Relaxed structures: WReSe4

Sheets with different numbers of (100) layers were taken from layered WReSe4, stacked as in the bulk. Indices refer to the conventional cell of the ordered crystal (Cm). Each sheet stands free in vacuum, and its atoms and in-plane lattice relaxed.

A sheet of WReSe4 (Cm), 3 layers, relaxed in PBE+D3(BJ):
18
Lattice="5.7008 0 0 0 3.2289 0 0 0 29.411" pbc="T T F"
Se 3.801 0 6.472
Se 0.972 1.614 6.687
Re 5.53 0 8.269
W 3.018 1.614 8.27
Se 0.97 1.614 9.865
Se 3.799 0 10.064
Se 2.788 1.614 12.934
Se 5.663 0 13.095
W 1.978 0 14.709
Re 4.553 1.614 14.693
Se 5.652 0 16.311
Se 2.8 1.614 16.476
Se 1.771 0 19.346
Se 4.655 1.614 19.547
Re 3.508 0 21.135
W 0.996 1.614 21.142
Se 4.649 1.614 22.723
Se 1.781 0 22.939
